Relaxed structures: Nb2CN

Films of Nb2CN with (100) faces were cut to different thicknesses. Each has the bulk's composition, and bare surfaces. Indices refer to the conventional cell of the ordered crystal (Imm2). On the hexagonal axes of the simpler crystal in which C and N aren't told apart, (100) is of the type {11-20}. The in-plane lattice was held at the bulk's, and all atoms relaxed.

Nb2CN (Imm2), relaxed in PBEsol (GPAW):
{"group": "Imm2", "cell": {"a": 2.975, "b": 5.683, "c": 5.156}, "sites": [["C", "2a", 0, 0, 0.3294], ["N", "2b", 0, 0.5, 0.3376], ["Nb", "4d", 0, 0.2506, 0.6665]]}

The (100) surface of Nb2CN (Imm2), 4.5 Å film, relaxed in r2SCAN (VASP):
12
Lattice="5.7203 0 0 0 5.2041 0 0 0 15.9787" pbc="T T F"
Nb 1.409 0.734 6.601
Nb 4.312 0.734 6.601
C 2.86 4.419 6.627
N 0 4.488 6.68
N 2.86 1.738 7.989
C 0 1.753 7.989
Nb 1.453 3.492 7.989
Nb 4.267 3.492 7.989
N 0 4.488 9.298
Nb 1.409 0.734 9.378
Nb 4.312 0.734 9.378
C 2.86 4.419 9.352

The (100) surface of Nb2CN (Imm2), 4.5 Å film, relaxed in PBEsol (GPAW):
12
Lattice="5.6832 0 0 0 5.1561 0 0 0 15.9787" pbc="T T F"
Nb 1.41 0.737 6.606
Nb 4.274 0.737 6.606
C 2.842 4.376 6.647
N 0 4.449 6.698
C 0 1.725 7.989
N 2.842 1.709 7.989
Nb 1.434 3.452 7.989
Nb 4.249 3.452 7.989
N 0 4.449 9.281
C 2.842 4.376 9.331
Nb 1.41 0.737 9.373
Nb 4.274 0.737 9.373

The (100) surface of Nb2CN (Imm2), 6.0 Å film, relaxed in r2SCAN (VASP):
16
Lattice="5.7203 0 0 0 5.2041 0 0 0 17.4681" pbc="T T F"
Nb 1.406 0.717 6.603
Nb 4.314 0.717 6.603
N 0 4.483 6.722
C 2.86 4.459 6.66
N 2.86 1.761 7.914
C 0 1.724 7.967
Nb 1.439 3.478 7.987
Nb 4.281 3.478 7.987
Nb 1.421 0.876 9.481
Nb 4.299 0.876 9.481
C 2.86 4.326 9.501
N 0 4.363 9.554
N 2.86 1.881 10.746
C 0 1.857 10.808
Nb 1.454 3.319 10.865
Nb 4.266 3.319 10.865

The (100) surface of Nb2CN (Imm2), 6.0 Å film, relaxed in PBEsol (GPAW):
16
Lattice="5.6832 0 0 0 5.1561 0 0 0 17.4681" pbc="T T F"
Nb 1.403 0.73 6.616
Nb 4.28 0.73 6.616
C 2.842 4.415 6.68
N 0 4.452 6.735
N 2.842 1.727 7.948
C 0 1.694 7.988
Nb 1.424 3.438 7.987
Nb 4.259 3.438 7.987
Nb 1.417 0.86 9.481
Nb 4.266 0.86 9.481
N 0 4.305 9.52
C 2.842 4.272 9.48
N 2.842 1.874 10.733
C 0 1.837 10.788
Nb 1.438 3.308 10.852
Nb 4.245 3.308 10.852

The (100) surface of Nb2CN (Imm2), 7.4 Å film, relaxed in r2SCAN (VASP):
20
Lattice="5.7203 0 0 0 5.2041 0 0 0 18.9575" pbc="T T F"
Nb 1.399 0.716 6.587
Nb 4.321 0.716 6.587
N 0 4.486 6.708
C 2.86 4.456 6.667
C 0 1.733 7.932
N 2.86 1.754 7.936
Nb 1.437 3.479 7.991
Nb 4.284 3.479 7.991
Nb 1.431 0.879 9.479
Nb 4.289 0.879 9.479
N 0 4.35 9.479
C 2.86 4.296 9.479
C 0 1.733 11.026
N 2.86 1.754 11.022
Nb 1.437 3.479 10.967
Nb 4.284 3.479 10.967
N 0 4.486 12.25
C 2.86 4.456 12.291
Nb 1.399 0.716 12.371
Nb 4.321 0.716 12.371

The (100) surface of Nb2CN (Imm2), 7.4 Å film, relaxed in PBEsol (GPAW):
20
Lattice="5.6832 0 0 0 5.1561 0 0 0 18.9575" pbc="T T F"
Nb 1.399 0.729 6.604
Nb 4.284 0.729 6.604
C 2.842 4.41 6.695
N 0 4.455 6.736
C 0 1.705 7.955
N 2.842 1.724 7.962
Nb 1.425 3.444 7.996
Nb 4.258 3.444 7.996
Nb 1.427 0.861 9.479
Nb 4.256 0.861 9.479
N 0 4.305 9.479
C 2.842 4.256 9.479
C 0 1.705 11.003
N 2.842 1.724 10.995
Nb 1.425 3.444 10.961
Nb 4.258 3.444 10.961
N 0 4.455 12.222
C 2.842 4.41 12.263
Nb 1.399 0.729 12.354
Nb 4.284 0.729 12.354

The (100) surface of Nb2CN (Imm2), 8.9 Å film, relaxed in r2SCAN (VASP):
24
Lattice="5.7203 0 0 0 5.2041 0 0 0 20.4468" pbc="T T F"
Nb 1.399 0.71 6.578
Nb 4.322 0.71 6.578
N 0 4.48 6.71
C 2.86 4.458 6.661
C 0 1.731 7.919
N 2.86 1.762 7.89
Nb 1.437 3.479 7.973
Nb 4.283 3.479 7.973
Nb 1.428 0.881 9.486
Nb 4.292 0.881 9.486
C 2.86 4.303 9.461
N 0 4.351 9.488
C 0 1.701 10.985
N 2.86 1.749 10.958
Nb 1.432 3.483 10.961
Nb 4.288 3.483 10.961
Nb 1.423 0.877 12.474
Nb 4.297 0.877 12.474
C 2.86 4.333 12.528
N 0 4.364 12.556
N 2.86 1.878 13.737
C 0 1.856 13.786
Nb 1.462 3.312 13.869
Nb 4.259 3.312 13.869

The (100) surface of Nb2CN (Imm2), 8.9 Å film, relaxed in PBEsol (GPAW):
24
Lattice="5.6832 0 0 0 5.1561 0 0 0 20.4468" pbc="T T F"
Nb 1.399 0.728 6.603
Nb 4.284 0.728 6.603
C 2.842 4.412 6.688
N 0 4.452 6.736
N 2.842 1.728 7.939
C 0 1.701 7.956
Nb 1.426 3.444 7.982
Nb 4.257 3.444 7.982
Nb 1.423 0.865 9.491
Nb 4.26 0.865 9.491
N 0 4.308 9.488
C 2.842 4.262 9.461
C 0 1.684 10.986
N 2.842 1.729 10.958
Nb 1.418 3.443 10.956
Nb 4.265 3.443 10.956
Nb 1.415 0.866 12.465
Nb 4.268 0.866 12.465
N 0 4.306 12.508
C 2.842 4.279 12.491
N 2.842 1.874 13.711
C 0 1.834 13.759
Nb 1.442 3.306 13.843
Nb 4.241 3.306 13.843
